Relaxed structures: Sc2GaAlN4

One point defect at a time was put into Sc2GaAlN4: Al vacancy; N interstitial. The perfect cell has 32 atoms. Its lattice was held, and the atoms relaxed.

A neutral Al vacancy in Sc2GaAlN4 (I-4), 32-atom cell, spin-polarized, relaxed in r2SCAN:
{"group": "I-4", "cell": {"a": 6.634, "c": 18.3}, "sites": [["Al", "2a", 0, 0, 0], ["Al", "2b", 0, 0, 0.5], ["Al", "2c", 0, 0.5, 0.25], ["Ga", "8g", 0.235, 0.2586, 0.3796], ["N", "8g", 0.0068, 0.2753, 0.3131], ["N", "8g", 0.0073, 0.7738, 0.5644], ["N", "8g", 0.0117, 0.7569, 0.0535], ["N", "8g", 0.0227, 0.2042, 0.8238], ["Sc", "4e", 0, 0, 0.2587], ["Sc", "4f", 0, 0.5, 0.5083], ["Sc", "8g", 0.2357, 0.2507, 0.1227]]}

A neutral Al vacancy in Sc2GaAlN4 (I-4), 32-atom cell, spin-polarized, relaxed in PBEsol:
{"group": "I-4", "cell": {"a": 6.616, "c": 18.262}, "sites": [["Al", "2a", 0, 0, 0], ["Al", "2b", 0, 0, 0.5], ["Al", "2c", 0, 0.5, 0.25], ["Ga", "8g", 0.2342, 0.2591, 0.3799], ["N", "8g", 0.0057, 0.2746, 0.3133], ["N", "8g", 0.0059, 0.7731, 0.5648], ["N", "8g", 0.0108, 0.7552, 0.0531], ["N", "8g", 0.0229, 0.1998, 0.8242], ["Sc", "4e", 0, 0, 0.2592], ["Sc", "4f", 0, 0.5, 0.5088], ["Sc", "8g", 0.2347, 0.2503, 0.1226]]}

A neutral N interstitial in Sc2GaAlN4 (I-4), 32-atom cell, spin-polarized, relaxed in r2SCAN:
33
Lattice="0 0 6.6337 -6.6337 0 0 3.3168 -9.1499 -3.3168" pbc="T T T"
Sc -0.001 -9.047 -3.265
N 0.089 -5.674 -1.655
Sc -1.701 -6.816 -1.626
Al 1.648 -6.815 -1.632
N -3.453 -5.688 -1.576
N 1.603 -7.994 -0.159
N -1.721 -3.388 -0.085
Ga -0.006 -9.108 0.014
Ga -3.31 -4.547 0.021
N -1.685 -8.063 0.061
Sc 0.01 -4.537 0.094
Ga -0.047 0 0.064
N -4.881 -3.377 0.192
N -0.161 -6.282 1.509
Al -1.822 -7.022 1.622
N -3.125 -5.705 1.592
N 0.073 -1.221 1.579
Sc 1.782 -6.928 1.674
Sc -1.709 -2.277 1.678
Al -4.974 -2.238 1.721
N -3.439 -1.126 1.74
N 0.523 -5.298 2.093
N -1.795 -7.967 3.251
Sc -3.39 -4.534 3.323
Sc -0.058 -0.08 3.296
N -5.005 -3.177 3.375
N 1.739 -7.94 3.488
N -1.657 -3.325 3.5
Ga 0.023 -4.264 3.617
Al -1.697 -2.216 5.044
N -3.187 -1.048 4.973
Sc -4.95 -2.143 5.125
N -0.15 -1.126 5.106

A neutral N interstitial in Sc2GaAlN4 (I-4), 32-atom cell, spin-polarized, relaxed in PBEsol:
33
Lattice="0 0 6.6162 -6.6162 0 0 3.3081 -9.1311 -3.3081" pbc="T T T"
Sc -0.002 -9.027 -3.255
Sc -1.696 -6.799 -1.622
Al 1.643 -6.799 -1.63
N -3.437 -5.673 -1.58
N 0.08 -5.662 -1.649
N 1.606 -7.978 -0.153
N -1.71 -3.384 -0.08
Ga -0.004 -9.09 0.013
Ga -3.3 -4.539 0.019
N -1.681 -8.047 0.05
Sc 0.007 -4.535 0.098
Ga -0.048 0 0.065
N -4.876 -3.378 0.186
N -0.151 -6.267 1.506
Al -1.818 -7.01 1.618
N -3.121 -5.69 1.593
N 0.063 -1.221 1.578
Sc 1.784 -6.915 1.669
Sc -1.706 -2.276 1.672
Al -4.962 -2.237 1.716
N -3.423 -1.124 1.729
N 0.532 -5.284 2.086
N -1.785 -7.95 3.253
Sc -3.385 -4.525 3.313
Sc -0.055 -0.081 3.285
N -4.987 -3.168 3.375
N 1.73 -7.925 3.472
N -1.664 -3.319 3.483
Ga 0.018 -4.249 3.612
Al -1.696 -2.21 5.031
N -3.189 -1.042 4.966
Sc -4.94 -2.14 5.116
N -0.143 -1.121 5.085
